Relaxed structures: TlF

The crystal structure of TlF was changed from Pbcm to Cmcm or wurtzite. The composition was held, and the atoms and the lattice relaxed within each structure's symmetry.

TlF (Pbcm), relaxed in r2SCAN+rVV10 (VASP):
{"group": "Pbcm", "cell": {"a": 6.046, "b": 5.345, "c": 5.046}, "sites": [["F", "4d", 0.3625, 0.0628, 0.25], ["Tl", "4d", 0.2374, 0.5131, 0.25]]}

TlF (Pbcm), relaxed in rev-vdW-DF2 (VASP):
{"group": "Pbcm", "cell": {"a": 6.073, "b": 5.465, "c": 5.205}, "sites": [["F", "4d", 0.3518, 0.0571, 0.25], ["Tl", "4d", 0.2425, 0.5118, 0.25]]}

TlF (Cmcm), unstable to distortion according to a learned potential, relaxed in r2SCAN+rVV10 (VASP):
{"group": "Cmcm", "cell": {"a": 3.614, "b": 12.956, "c": 3.699}, "sites": [["F", "4c", 0, 0.3155, 0.75], ["Tl", "4c", 0, 0.1275, 0.75]]}

TlF (Cmcm), unstable to distortion according to a learned potential, relaxed in rev-vdW-DF2 (VASP):
{"group": "Cmcm", "cell": {"a": 3.72, "b": 12.841, "c": 3.801}, "sites": [["F", "4c", 0, 0.3214, 0.75], ["Tl", "4c", 0, 0.1286, 0.75]]}

TlF (P63/mmc), unstable to distortion according to a learned potential, relaxed in r2SCAN+rVV10 (VASP):
{"group": "P6_3/mmc", "cell": {"a": 4.571, "c": 5.535}, "sites": [["F", "2c", "1/3", "2/3", 0.25], ["Tl", "2d", "1/3", "2/3", 0.75]]}

TlF (P63/mmc), unstable to distortion according to a learned potential, relaxed in rev-vdW-DF2 (VASP):
{"group": "P6_3/mmc", "cell": {"a": 4.624, "c": 5.634}, "sites": [["F", "2c", "1/3", "2/3", 0.25], ["Tl", "2d", "1/3", "2/3", 0.75]]}
